Crystal record: BaSr3Pt4In8 (Cm)

This crystal was derived from BaPtIn2 (Cmcm) by replacing 75% of the Ba by Sr in an ordered pattern.

Method
We optimised the atoms and lattice with plane-wave PBEsol in VASP, keeping the symmetry. For comparison we relaxed it with the machine-learned potential SevenNet-l3i5.

Computing times, on virtual CPUs of a shared Intel Xeon server
Method | k-points | One run
PBEsol (VASP) | 5×5×5 | 3.1 min on 12 CPUs
r2SCAN (VASP) | 5×5×5 | 6.8 min on 12 CPUs
SevenNet-l3i5 | n/a | under 1 s on 1 CPU
One run is the wall time to compute the 16-atom cell from scratch, at fixed geometry with those k-points, plus any analysis of its bands, orbitals and charges, which differs between methods.

The density of states is a broadened average over interpolated bands, and can be 20% or more from the value at the Fermi level itself.

Structure
The crystal is monoclinic (Cm). Its primitive cell in fractional coordinates:
a, b, c = 5.916, 8.668, 9.104 Å; α, β, γ = 112.4°, 79.29°, 73.01°
In 0.5456 0.1473 0.943
In 0.0521 0.6441 0.9451
In 0.4522 0.8495 0.0533
In 0.9539 0.3548 0.0507
In 0.2555 0.0462 0.4467
In 0.7546 0.5541 0.4493
In 0.7472 0.949 0.5549
In 0.2386 0.4543 0.557
Sr 0.2167 0.9054 0.7497
Sr 0.7164 0.4056 0.7503
Sr 0.2841 0.5928 0.25
Ba 0.7834 0.0966 0.25
Pt 0.2966 0.263 0.7459
Pt 0.7925 0.7671 0.7541
Pt 0.7048 0.7321 0.25
Pt 0.2056 0.2381 0.25

Properties
Formation energy (eV/atom): PBEsol gives −0.682, SevenNet-l3i5 gives −0.677
Volume per atom (Å³): PBEsol gives 24.30, SevenNet-l3i5 gives 25.84
Bulk modulus (GPa): SevenNet-l3i5 gives 46
Density of states within 0.4 eV of E_F (states/eV per atom): PBEsol gives 0.42

It has no band gap in PBEsol.

Stability
At 0 K, SevenNet-l3i5 finds no imaginary vibration in a supercell of 64 atoms. Its PBEsol energy of mixing from BaPtIn2 and SrPtIn2 in the Cmcm structure is +3 meV/atom.